Relaxed structures: Mo3Si

One point defect at a time was put into Mo3Si: Si vacancy; N interstitial. The perfect cell has 32 atoms. Its lattice was held, and the atoms relaxed.

Mo3Si (Pm-3n), relaxed in LDA (VASP):
{"group": "Pm-3n", "cell": {"a": 4.843}, "sites": [["Mo", "6d", 0, 0.25, 0.5], ["Si", "2a", 0, 0, 0]]}

A neutral Si vacancy in Mo3Si (Pm-3n), 32-atom cell, relaxed in LDA (VASP):
{"group": "Im-3", "cell": {"a": 9.687}, "sites": [["Mo", "24g", 0, 0.2471, 0.1241], ["Mo", "24g", 0, 0.2498, 0.3743], ["Si", "6b", 0, 0, 0.5], ["Si", "8c", 0.25, 0.25, 0.25]]}

A neutral N interstitial in Mo3Si (Pm-3n), 32-atom cell, relaxed in LDA (VASP):
33
Lattice="4.8435 4.8435 4.8435 -4.8435 4.8435 -4.8435 -4.8435 4.8435 4.8435" pbc="T T T"
Si -2.432 2.471 -2.407
Mo -3.673 4.867 -2.379
Mo -4.848 7.223 -1.218
Si -5.07 9.427 -0.134
Si 0.014 0.052 0.035
Mo -2.419 3.687 0.024
Si -4.855 4.867 0.017
Si -0.007 4.9 -0.003
Mo -2.439 6.101 0.035
Mo -7.346 8.509 0.049
Mo -2.386 8.5 0.006
Mo -0.009 2.473 1.211
Mo -4.865 7.286 1.235
Mo -0.022 7.286 1.292
Si 2.39 2.464 2.444
Mo -1.238 4.889 2.418
Mo 1.207 4.853 2.403
Mo -1.252 9.723 2.44
Mo -3.681 9.797 2.366
Si -2.414 2.507 2.477
Mo -3.664 4.914 2.452
Si -2.423 7.322 2.455
Mo -6.114 9.74 2.489
Mo -4.814 7.375 3.636
Mo 0.028 7.274 3.704
Mo -4.875 12.181 3.73
Mo 2.551 6.095 4.82
Mo -2.468 6.117 4.863
Mo -2.43 8.529 4.866
Mo -2.437 10.932 4.856
N 0.653 5.898 5.3
Mo -0.071 7.486 6.224
Mo -1.243 9.79 7.313
